La10Ag8ZnAu (I4/mmm)

This crystal was modelled from La5Ag4Cu (P4/mmm) by replacing 50% of the Cu by Zn in an ordered pattern, then replacing Cu by Au.

We optimised the atoms and lattice with plane-wave r2SCAN in our DFT code, keeping the symmetry. We then ran the hybrid HSE06 (our DFT code) on the result. For comparison we relaxed it with PBEsol (our DFT code) and the machine-learned potential SevenNet-0.

Computing times, on virtual CPUs of a shared AMD EPYC server
Method | k-points | One run
r2SCAN (our DFT code) | 6×6×6 | 2.6 min on 2 CPUs
r2SCAN (VASP) | 6×6×6 | not given
PBEsol (our DFT code) | 6×6×6 | 1.8 min on 2 CPUs
r2SCAN+SOC (our DFT code) | 6×6×6 | 2.4 min on 8 CPUs
HSE06 (our DFT code) | 6×6×6 | 3.4 min on 16 CPUs
HISS (our DFT code) | 6×6×6 | 3.1 min on 16 CPUs
SevenNet-0 | n/a | under 1 s on 1 CPU
One run is the wall time to compute the 20-atom cell from scratch, at fixed geometry with those k-points, plus any analysis of its bands, orbitals and charges, which differs between methods.

HSE06 tends to make a metal's bands too wide and its moments too large, so a GGA is often nearer to measurement. The density of states is a broadened average over interpolated bands, and can be 20% or more from the value at the Fermi level itself.

{"space_group": "I4/mmm (No. 139)", "abc_angstrom": [5.381, 5.381, 38.088], "angles": [90, 90, 90], "sites": [["Zn", "2b", 0, 0, 0.5], ["Au", "2a", 0, 0, 0], ["Ag", "4e", 0, 0, 0.3001], ["Ag", "4e", 0, 0, 0.2], ["Ag", "4e", 0, 0, 0.4014], ["Ag", "4e", 0, 0, 0.1002], ["La", "4d", 0, 0.5, 0.25], ["La", "8g", 0, 0.5, 0.1495], ["La", "8g", 0, 0.5, 0.0481]]}

At 0 K, PBEsol finds a vibration that is very soft or unstable.

Formation energy (eV/atom): r2SCAN gives −0.327, PBEsol gives −0.280, SevenNet-0 gives −0.332
Volume per atom (Å³): r2SCAN gives 27.57, PBEsol gives 26.23, SevenNet-0 gives 27.92
Bulk modulus (GPa): SevenNet-0 gives 51
Density of states within 0.4 eV of E_F (states/eV per atom): r2SCAN gives 0.97, HSE06 gives 0.78, PBEsol gives 1.07

It has no band gap in r2SCAN. It has none in HSE06 or HISS either.